ZrNbAg6 (Amm2)

This crystal was built from ZrNbZn6 (P4/mmm) by rearranging the Zr and Nb atoms into a pattern of space group Amm2, then replacing Zn by Ag.

Our DFT code relaxed the cell in r2SCAN, with our DFT code's soft PAW datasets, plane waves to 500 eV, Gaussian smearing of 0.1 eV. That geometry also served for the hybrid HSE06 (our DFT code). A copy was also relaxed with PBEsol (our DFT code).

Computing times, on virtual CPUs of a shared AMD EPYC server
Method | k-points | One run
r2SCAN (our DFT code) | 5×4×5 | 4.7 min on 4 CPUs
r2SCAN (VASP) | 5×4×5 | not given
PBEsol (our DFT code) | 5×4×5 | 2.9 min on 2 CPUs
HSE06 (our DFT code) | 5×4×5 | 4.1 min on 16 CPUs
One run is the wall time to compute the 24-atom cell from scratch, at fixed geometry with those k-points, plus any analysis of its bands, orbitals and charges, which differs between methods.

The cell's proportions changed by 82% as it relaxed. A machine-learned potential finds that this structure, once disturbed, distorts and gains at least 30 meV per atom. HSE06 tends to make a metal's bands too wide and its moments too large, so a GGA is often nearer to measurement. The density of states is a broadened average over interpolated bands, and can be 20% or more from the value at the Fermi level itself.

data_ZrNbAg6
_symmetry_space_group_name_H-M 'Amm2'
_symmetry_Int_Tables_number 38
_cell_length_a 5.65
_cell_length_b 6.868
_cell_length_c 22.39
_cell_angle_alpha 90
_cell_angle_beta 90
_cell_angle_gamma 90
loop_
_atom_site_label
_atom_site_fract_x
_atom_site_fract_y
_atom_site_fract_z
Ag1 0 0 0.5128
Ag2 0 0 0.1818
Ag3 0 0 0.8468
Ag4 0.5 0 0.5144
Ag5 0.5 0 0.1817
Ag6 0.5 0 0.8471
Ag7 0.2526 0.2036 0.0852
Ag8 0.2519 0.2946 0.251
Ag9 0.2502 0.2014 0.4144
Zr1 0 0 0.9857
Zr2 0 0 0.6521
Nb1 0 0 0.3189
Zr3 0.5 0 0.9852
Nb2 0.5 0 0.6535
Nb3 0.5 0 0.3178

At 0 K, the machine-learned potential PET-MAD-S 1.6 finds it unstable, with imaginary vibration at the zone centre (down to 36i cm⁻¹). In r2SCAN it is unstable against its elements.

Property | r2SCAN | HSE06 | PBEsol
Formation energy (eV/atom) | 0.217 | n/a | 0.169
Volume per atom (Å³) | 18.10 | n/a | 17.55
Density of states within 0.4 eV of E_F (states/eV per atom) | 0.59 | 0.50 | 0.61

It has no band gap in r2SCAN. It has none in HSE06 either.